Relaxed structures: Si3CGe2

Films of Si3CGe2 with (100) faces were cut to different thicknesses. Hydrogen caps every broken bond. Indices refer to the conventional cell of the ordered crystal (I-4m2). The in-plane lattice was held at the bulk's, and all atoms relaxed.

Si3CGe2 (I-4m2), relaxed in PBEsol (GPAW):
{"group": "I-4m2", "cell": {"a": 3.665, "c": 15.749}, "sites": [["C", "2c", 0, 0.5, 0.25], ["Ge", "4e", 0, 0, 0.1824], ["Si", "2b", 0, 0, 0.5], ["Si", "4f", 0, 0.5, 0.5888]]}

The (100) surface of Si3CGe2 (I-4m2), 3.7 Å film, hydrogen-capped, relaxed in PBEsol (GPAW):
24
Lattice="15.7438 0 0 0 3.6657 0 0 0 17.5252" pbc="T T F"
H 1.978 0 6.089
H 4.417 1.833 6.362
H 14.589 1.833 6.522
H 7.623 0 6.715
H 9.926 1.833 6.962
Si 1.268 0 7.418
H 12.333 0 7.387
Si 15.629 1.833 7.619
Ge 5.192 1.833 7.717
Si 6.639 0 7.855
C 11.748 0 8.328
Ge 10.716 1.833 8.311
Ge 2.844 0 9.214
C 3.876 1.833 9.198
Si 14.511 1.833 9.671
Ge 13.064 0 9.809
Si 7.757 0 9.906
H 4.461 1.833 10.138
Si 9.14 1.833 10.107
H 2.054 0 10.564
H 15.495 1.833 10.81
H 6.717 0 11.003
H 12.289 0 11.163
H 9.85 1.833 11.436

The (100) surface of Si3CGe2 (I-4m2), 5.5 Å film, hydrogen-capped, relaxed in PBEsol (GPAW):
30
Lattice="15.7438 0 0 0 3.6657 0 0 0 19.3539" pbc="T T F"
H 10.152 1.833 6.446
H 2.221 0 6.452
H 7.103 0 6.531
H 14.842 1.833 6.538
H 3.977 1.833 6.809
H 12.578 0 7.185
Si 1.392 0 7.71
Si 15.74 1.833 7.755
Si 6.412 0 7.87
Ge 10.825 1.833 7.858
C 11.846 0 8.018
Ge 4.963 1.833 8.023
Ge 2.781 0 9.677
Si 7.888 0 9.677
Ge 12.946 0 9.677
C 3.861 1.833 9.677
Si 9.281 1.833 9.677
Si 14.422 1.833 9.677
C 11.846 0 11.336
Ge 4.963 1.833 11.331
Si 6.412 0 11.483
Ge 10.825 1.833 11.496
Si 1.392 0 11.644
Si 15.74 1.833 11.599
H 12.578 0 12.169
H 3.977 1.833 12.544
H 7.103 0 12.823
H 14.842 1.833 12.816
H 2.221 0 12.902
H 10.152 1.833 12.908

The (100) surface of Si3CGe2 (I-4m2), 7.3 Å film, hydrogen-capped, relaxed in PBEsol (GPAW):
36
Lattice="15.7438 0 0 0 3.6657 0 0 0 21.1826" pbc="T T F"
H 6.843 0 6.347
H 10.497 1.833 6.321
H 2.099 0 6.485
H 14.766 1.833 6.684
H 3.8 1.833 6.905
H 12.82 0 7.338
Si 1.343 0 7.788
Si 6.298 0 7.752
Ge 11.009 1.833 7.798
Si 15.688 1.833 7.884
Ge 4.869 1.833 8.047
C 11.996 0 8.081
Si 7.909 0 9.433
Si 9.3 1.833 9.452
Ge 2.766 0 9.736
Ge 12.942 0 9.84
C 3.85 1.833 9.759
Si 14.427 1.833 9.852
Si 6.555 0 11.331
Ge 5.07 1.833 11.343
C 11.722 0 11.424
Ge 10.638 1.833 11.447
Si 1.428 0 11.731
Si 0.037 1.833 11.75
Ge 12.741 0 13.135
C 4.125 1.833 13.102
Si 7.816 0 13.298
Ge 3.137 0 13.385
Si 9.214 1.833 13.395
Si 14.17 1.833 13.431
H 4.948 1.833 13.845
H 11.672 0 14.278
H 6.894 0 14.499
H 9.971 1.833 14.698
H 14.715 1.833 14.836
H 2.626 0 14.862
